Relaxed structures: VNbO4

In VNbO4, one V atom in 4 was replaced by Co or Hf. All runs used one cell of 24 atoms, in which the atoms and the lattice relaxed.

VNbO4 (Pmma), spin-polarized, relaxed in HISS:
{"group": "Pmma", "cell": {"a": 3.925, "b": 6.2, "c": 8.873}, "sites": [["Nb", "2f", 0.25, 0.5, 0.65], ["O", "2e", 0.25, 0, 0.0857], ["O", "2f", 0.25, 0.5, 0.4162], ["O", "4k", 0.25, 0.2651, 0.7615], ["V", "2e", 0.25, 0, 0.8804]]}

Co substituting for V in VNbO4 (Pmma), 1 in 4, spin-polarized, relaxed in r2SCAN:
{"group": "Fmm2", "cell": {"a": 7.822, "b": 12.343, "c": 17.676}, "sites": [["Co", "4a", 0, 0, 0.8134], ["Nb", "8b", 0.25, 0.25, 0.0486], ["Nb", "8c", 0, 0.2487, 0.2008], ["O", "4a", 0, 0, 0.4197], ["O", "4a", 0, 0, 0.9257], ["O", "8b", 0.25, 0.25, 0.1664], ["O", "8c", 0, 0.1285, 0.2599], ["O", "8c", 0, 0.1322, 0.756], ["O", "8c", 0, 0.2473, 0.0813], ["O", "8d", 0.2444, 0, 0.333], ["O", "16e", 0.246, 0.1299, 0.4909], ["V", "4a", 0, 0, 0.3174], ["V", "8d", 0.2418, 0, 0.9341]]}

Co substituting for V in VNbO4 (Pmma), 1 in 4, spin-polarized, relaxed in PBEsol (doubtful):
{"group": "Fmm2", "cell": {"a": 7.748, "b": 12.128, "c": 17.684}, "sites": [["Co", "4a", 0, 0, 0.8189], ["Nb", "8b", 0.25, 0.25, 0.0487], ["Nb", "8c", 0, 0.2499, 0.2006], ["O", "4a", 0, 0, 0.42], ["O", "4a", 0, 0, 0.9335], ["O", "8b", 0.25, 0.25, 0.1657], ["O", "8c", 0, 0.1277, 0.7536], ["O", "8c", 0, 0.1288, 0.2635], ["O", "8c", 0, 0.2462, 0.08], ["O", "8d", 0.2465, 0, 0.332], ["O", "16e", 0.2475, 0.1285, 0.4891], ["V", "4a", 0, 0, 0.3185], ["V", "8d", 0.2363, 0, 0.9323]]}

Co substituting for V in VNbO4 (Pmma), 1 in 4, spin-polarized, relaxed in HISS:
{"group": "Fmm2", "cell": {"a": 7.822, "b": 12.227, "c": 17.867}, "sites": [["Co", "4a", 0, 0, 0.8111], ["Nb", "8b", 0.25, 0.25, 0.0506], ["Nb", "8c", 0, 0.2454, 0.2002], ["O", "4a", 0, 0, 0.4162], ["O", "4a", 0, 0, 0.922], ["O", "8b", 0.25, 0.25, 0.167], ["O", "8c", 0, 0.1286, 0.2607], ["O", "8c", 0, 0.1347, 0.7513], ["O", "8c", 0, 0.2422, 0.0835], ["O", "8d", 0.2394, 0, 0.3292], ["O", "16e", 0.2388, 0.1312, 0.4952], ["V", "4a", 0, 0, 0.3208], ["V", "8d", 0.2384, 0, 0.9321]]}

Hf substituting for V in VNbO4 (Pmma), 1 in 4, spin-polarized, relaxed in r2SCAN:
{"group": "Fmm2", "cell": {"a": 7.909, "b": 12.547, "c": 17.836}, "sites": [["Hf", "4a", 0, 0, 0.8115], ["Nb", "8b", 0.25, 0.25, 0.0497], ["Nb", "8c", 0, 0.2409, 0.1974], ["O", "4a", 0, 0, 0.4198], ["O", "4a", 0, 0, 0.9237], ["O", "8b", 0.25, 0.25, 0.1647], ["O", "8c", 0, 0.1243, 0.2568], ["O", "8c", 0, 0.1322, 0.7509], ["O", "8c", 0, 0.2422, 0.0808], ["O", "8d", 0.248, 0, 0.3356], ["O", "16e", 0.2424, 0.1295, 0.4937], ["V", "4a", 0, 0, 0.3174], ["V", "8d", 0.2487, 0, 0.4406]]}

Hf substituting for V in VNbO4 (Pmma), 1 in 4, spin-polarized, relaxed in PBEsol:
{"group": "Fmm2", "cell": {"a": 7.856, "b": 12.311, "c": 17.993}, "sites": [["Hf", "4a", 0, 0, 0.8134], ["Nb", "8b", 0.25, 0.25, 0.0503], ["Nb", "8c", 0, 0.2418, 0.1957], ["O", "4a", 0, 0, 0.4185], ["O", "4a", 0, 0, 0.9236], ["O", "8b", 0.25, 0.25, 0.1656], ["O", "8c", 0, 0.1217, 0.2548], ["O", "8c", 0, 0.1358, 0.7541], ["O", "8c", 0, 0.2435, 0.082], ["O", "8d", 0.2455, 0, 0.3345], ["O", "16e", 0.2432, 0.1264, 0.494], ["V", "4a", 0, 0, 0.3161], ["V", "8d", 0.2462, 0, 0.4392]]}
